LaGd2Pb9 (P-3m1)

LaGd2Pb9 was derived from GdPb3 (Pm-3m) by replacing 33.3% of the Gd by La in an ordered pattern.

Our DFT code relaxed the cell in PBEsol, with our DFT code's soft PAW datasets, plane waves to 420 eV, Gaussian smearing of 0.1 eV. A copy was also relaxed with the hybrid HSE06 (our DFT code).

Computing times, on virtual CPUs of a shared Intel Xeon server
Method | k-points | One run
PBEsol (our DFT code) | 6×6×4 | 3.5 min on 1 CPU
r2SCAN (our DFT code) | 6×6×4 | 2.1 min on 2 CPUs
HSE06 (our DFT code) | 6×6×4 | 2 min on 16 CPUs
HISS (our DFT code) | 6×6×4 | 2 min on 16 CPUs
One run is the wall time to compute the 12-atom cell from scratch, at fixed geometry with those k-points, plus any analysis of its bands, orbitals and charges, which differs between methods.

PBEsol: This metal's shear constants change too much with the k-mesh or smearing to give. PBEsol: Without U the 4f levels lie too near the Fermi level. HSE06: An open 4f shell can settle in one of several states, which need not be the lowest. HSE06 tends to make a metal's bands too wide and its moments too large, so a GGA is often nearer to measurement. Bulk LaGd2Pb9 was computed with parallel spins. At its relaxed geometry under PBEsol, the lower of two antiparallel starts ends within 15 meV per magnetic atom, so the true order is left open.

The crystal is trigonal (P-3m1). Its primitive cell in extended XYZ format, in Å:
12
Lattice="4.8352 0 4.8352 0 4.8352 4.8352 -4.8407 -4.8407 4.8407" pbc="T T T"
La 0 0 0
Gd 0.014 0.014 4.821
Gd -0.02 -0.02 9.69
Pb 0 2.418 2.418
Pb 0.002 2.391 7.279
Pb -0.008 -2.397 7.232
Pb 2.418 0 2.418
Pb 2.391 0.002 7.279
Pb -2.397 -0.008 7.232
Pb -2.397 -2.397 4.843
Pb 2.418 2.418 4.835
Pb 2.391 2.391 9.668

At 0 K, PBEsol finds no imaginary vibration at the zone centre.

Property | PBEsol | HSE06
Formation energy (eV/atom) | −0.425 | −0.418
Spin moment per atom (μB) | 1.13 | 1.21
Volume per atom (Å³) | 28.29 | 29.29
Bulk modulus (GPa) | 55 | n/a

It has no band gap in PBEsol, and the states at the Fermi level are mainly Pb p and Gd f. It has none in HSE06 or HISS either. OFR2 in the program VASP has no result, as it failed a test of convergence.